Relaxed structures: ZrSSe

In ZrSSe, every Zr atom was replaced by Ge or Hf. Each began in the structure of ZrSSe, and the atoms and the lattice relaxed within its symmetry.

ZrSSe (P3m1), relaxed in LDA (Quantum ESPRESSO):
{"group": "P3m1", "cell": {"a": 3.646, "c": 5.809}, "sites": [["S", "1a", 0, 0, 0.7459], ["Se", "1c", "2/3", "1/3", 0.2675], ["Zr", "1b", "1/3", "2/3", 0.9866]]}

HfSSe (P3m1), relaxed in LDA (SIESTA):
{"group": "P3m1", "cell": {"a": 3.618, "c": 5.81}, "sites": [["Hf", "1b", "1/3", "2/3", 0.9866], ["S", "1a", 0, 0, 0.7477], ["Se", "1c", "2/3", "1/3", 0.2658]]}
